Computed properties of V3Al2C2N3 (R3m)

This crystal was modelled from Ti3Cr2C2N3 (R3m; itself made from TiN by substitution) by replacing Ti by V, then replacing Cr by Al.

VASP relaxed the cell in r2SCAN, with PBE PAW potentials (C, N, Al, V_sv), a 520 eV cutoff, Gaussian smearing of 0.1 eV. A copy was also relaxed with the machine-learned potential SevenNet-l3i5.

Computing times, on virtual CPUs of a shared Intel Xeon server
Method | k-points | One run
r2SCAN (VASP) | 12×12×12 | not given
SevenNet-l3i5 | n/a | 1.3 s on 1 CPU
PBEsol+DMFT (w2dynamics) | 14×14×14 | 29 min on 8 CPUs
One run is the wall time to compute the 10-atom cell from scratch, at fixed geometry with those k-points, plus any analysis of its bands, orbitals and charges, which differs between methods. DMFT's k-points and times are for primitive cells, which can have fewer atoms, and one run covers its bands and all the iterations of its loop.

The formation energy's elemental references include diamond-cubic C. The density of states is a broadened average over interpolated bands, and can be 20% or more from the value at the Fermi level itself.

The crystal is trigonal (R3m). Its primitive cell in extended XYZ format, in Å:
10
Lattice="1.4467 2.5058 0 -1.4467 2.5058 0 0 -1.6706 11.9818" pbc="T T T"
C 0 3.341 8.396
C 0 1.671 5.97
N 0 0 10.833
N 0 0 3.56
N 0 3.341 1.135
V 0 0 7.174
V 0 3.341 4.836
V 0 1.671 2.419
Al 0 3.341 11.958
Al 0 1.671 9.619

At 0 K, SevenNet-l3i5 finds it unstable, with imaginary vibration at the zone centre (down to 85i cm⁻¹).

Property | r2SCAN | SevenNet-l3i5
Formation energy (eV/atom) | −0.953 | −0.785
Volume per atom (Å³) | 8.69 | 8.85
Density of states at E_F (states/eV per atom) | 0.38 | n/a

It has no band gap in r2SCAN, and the states at the Fermi level are mainly V d. Dynamical mean-field theory (PBEsol+DMFT in w2dynamics; U = 5.8 eV and J = 0.64 eV on V d; a static U of 6 eV on N p) describes the paramagnet at 600 K. Such results depend on U and J, and some true Mott insulators stay metals. The paramagnet is a Fermi liquid. It has a mass enhancement of 1.5 and no large unscreened d moment.